Relaxed structures: SiO2

In SiO2, one O atom in 18 was replaced by H, N or F. All runs used one cell of 27 atoms, in which the atoms and the lattice relaxed.

SiO2 (P3121), relaxed in PBEsol (Quantum ESPRESSO):
{"group": "P3_121", "cell": {"a": 4.945, "c": 5.438}, "sites": [["O", "6c", 0.1441, 0.4122, 0.3822], ["Si", "3b", 0, 0.5303, "1/6"]]}

H substituting for O in SiO2 (P3121), 1 in 18, spin-polarized, relaxed in PBEsol (Quantum ESPRESSO):
27
Lattice="5.2952 0.0726 5.4406 -2.5489 4.2843 5.4063 -2.6002 -4.2263 5.3372" pbc="T T T"
Si -1.373 1.992 3.589
O 0.207 -1.639 4.523
H -0.213 1.815 4.525
Si -1.177 -1.981 5.296
O -1.751 -0.604 5.935
O 3.391 -0.604 5.987
O -0.905 -3.044 6.491
O 1.635 1.258 6.668
Si -2.681 0.024 7.11
Si 2.571 0.051 7.22
O -3.583 -1.118 7.812
O -0.862 3.185 7.817
O 1.629 -1.058 7.928
O -1.714 0.701 8.224
O 3.634 0.637 8.301
O 0.858 -3.496 8.461
Si -1.194 2.06 8.937
Si 1.554 -2.177 9.103
O 3.037 -2.524 9.68
O 0.134 1.688 9.786
O 2.615 2.59 9.832
O 0.666 -1.604 10.347
Si 1.309 2.279 10.73
Si -0.896 -1.816 10.83
O -1.431 -0.427 11.522
O 1.634 1.215 11.907
Si -2.498 0.142 12.611

N substituting for O in SiO2 (P3121), 1 in 18, spin-polarized, relaxed in PBEsol (Quantum ESPRESSO):
27
Lattice="5.0098 0.0356 5.4553 -2.461 4.2766 5.4433 -2.4998 -4.2727 5.4224" pbc="T T T"
Si -1.178 1.981 3.62
N 0.387 1.71 4.235
O 0.283 -1.74 4.748
Si -1.169 -1.998 5.416
O -1.682 -0.596 6.054
O 3.273 -0.594 6.071
O -1.072 -3.104 6.6
O 1.4 1.185 6.633
Si -2.61 0.009 7.241
Si 2.342 0.015 7.254
O -3.542 -1.153 7.887
O 1.399 -1.136 7.892
O -1.025 3.134 7.882
O -1.661 0.626 8.405
O 3.274 0.64 8.421
O 0.79 -3.626 8.469
Si 1.34 -2.234 9.09
Si -1.14 2.02 9.055
O 2.812 -2.482 9.725
O 0.305 1.754 9.74
O 2.789 2.528 10.216
O 0.365 -1.683 10.27
Si -1.114 -1.945 10.894
Si 1.332 2.283 10.881
O -1.596 -0.545 11.563
O 1.431 1.184 12.074
Si -2.585 0.042 12.714
